Tetragonal CaTaNbRu3 from first principles

CaTaNbRu3 was built from CaNb2Ru3 (P4/mmm) by replacing 50% of the Nb by Ta in an ordered pattern.

r2SCAN: meta-GGA DFT (our DFT code), gave the structure
HSE06: hybrid DFT (our DFT code), relaxed for itself
PBEsol: plane-wave DFT (our DFT code), relaxed for itself
SevenNet-l3i5: machine-learned potential, relaxed for itself

Computing times, on virtual CPUs of a shared AMD EPYC server
Method | k-points | One run
r2SCAN (our DFT code) | 7×7×7 | 68 s on 1 CPU
r2SCAN (VASP) | 7×7×7 | not given
PBEsol (our DFT code) | 7×7×7 | 48 s on 1 CPU
r2SCAN+SOC (our DFT code) | 7×7×7 | 60 s on 4 CPUs
mBEEF (VASP) | 7×7×7 | not given
HSE06 (our DFT code) | 7×7×7 | 38 s on 16 CPUs
HSE12s (our DFT code) | 7×7×7 | 58 s on 16 CPUs
SevenNet-l3i5 | n/a | under 1 s on 1 CPU
One run is the wall time to compute the 12-atom cell from scratch, at fixed geometry with those k-points, plus any analysis of its bands, orbitals and charges, which differs between methods.

HSE06 tends to make a metal's bands too wide and its moments too large, so a GGA is often nearer to measurement. The density of states is a broadened average over interpolated bands, and can be 20% or more from the value at the Fermi level itself.

The crystal is tetragonal, I4/mmm (No. 139), with a = 4.500 Å, c = 20.392 Å. Its sites are Ca 2a (0, 0, 0), 2b (0, 0, 1/2); Ta 4e (0, 0, 0.1696); Nb 4e (0, 0, 0.3310); Ru 4d (0, 1/2, 1/4), 8g (0, 1/2, 0.1036).

At 0 K, PBEsol finds no imaginary vibration at the zone centre.

Property | Method and value
Formation energy (eV/atom) | r2SCAN gives −0.291, HSE06 gives −0.399, PBEsol gives −0.212, SevenNet-l3i5 gives −0.263
Volume per atom (Å³) | r2SCAN gives 17.20, HSE06 gives 17.10, PBEsol gives 16.80, SevenNet-l3i5 gives 17.37
Bulk modulus (GPa) | r2SCAN gives 143, HSE06 gives 153, PBEsol gives 152, SevenNet-l3i5 gives 130
Density of states within 0.4 eV of E_F (states/eV per atom) | r2SCAN gives 0.55, HSE06 gives 0.33, PBEsol gives 0.59
Shear modulus (GPa) | r2SCAN gives 80, HSE06 gives 92, PBEsol gives 79, SevenNet-l3i5 gives 43
Debye temperature from elasticity (K) | r2SCAN gives 363, HSE06 gives 389, PBEsol gives 360, SevenNet-l3i5 gives 269

It has no band gap in r2SCAN. It has none in HSE06 or HSE12s either.